Crystal record: NbPtSi (F-43m)

NbPtSi was derived from TaNiSi (F-43m; itself made from CoSi2 by substitution) by replacing Ni by Pt, then replacing Ta by Nb.

The geometry is from PBEsol (GPAW, 550 eV cutoff) under symmetry constraints. Values from the machine-learned potential MACE-MPA-0 follow a separate relaxation.

Computing times, on virtual CPUs of a shared server
Method | k-points | One run
PBEsol (GPAW) | 11×11×11 | 32 s on 2 CPUs
r2SCAN (VASP) | 11×11×11 | not given
MACE-MPA-0 | n/a | 1.4 s on 1 CPU
One run is the wall time to compute the 3-atom cell from scratch, at fixed geometry with those k-points, plus any analysis of its bands, orbitals and charges, which differs between methods.

The density of states is a broadened average over interpolated bands, and can be 20% or more from the value at the Fermi level itself. The Fermi velocity is from interpolated bands, which at times puts it 10 to 20% too low.

The crystal is cubic (F-43m). Its primitive cell in POSCAR format:
NbPtSi
1.0
0 2.9727 2.9727
2.9727 0 2.9727
2.9727 2.9727 0
Si Pt Nb
1 1 1
Direct
0.25 0.25 0.25
0 0 0
0.75 0.75 0.75

Property | Method and value
Formation energy (eV/atom) | PBEsol gives −0.409, MACE-MPA-0 gives −0.438
Volume per atom (Å³) | PBEsol gives 17.51, MACE-MPA-0 gives 17.82
Bulk modulus (GPa) | MACE-MPA-0 gives 184
Density of states at E_F (states/eV per atom) | PBEsol gives 1.31
Shear modulus (GPa) | MACE-MPA-0 gives 19
Debye temperature from elasticity (K) | MACE-MPA-0 gives 181
Highest phonon at Γ (cm⁻¹) | PBEsol gives 247, MACE-MPA-0 gives 240
Mean Fermi velocity (10⁵ m/s) | PBEsol gives 2.3

It has no band gap in PBEsol, and the states at the Fermi level are mainly Nb d.

A sample of this composition has been made, with a cell that fits Pnma (quoted by Ackerbauer, 2009).

At 0 K, PBEsol finds no imaginary vibration at the zone centre.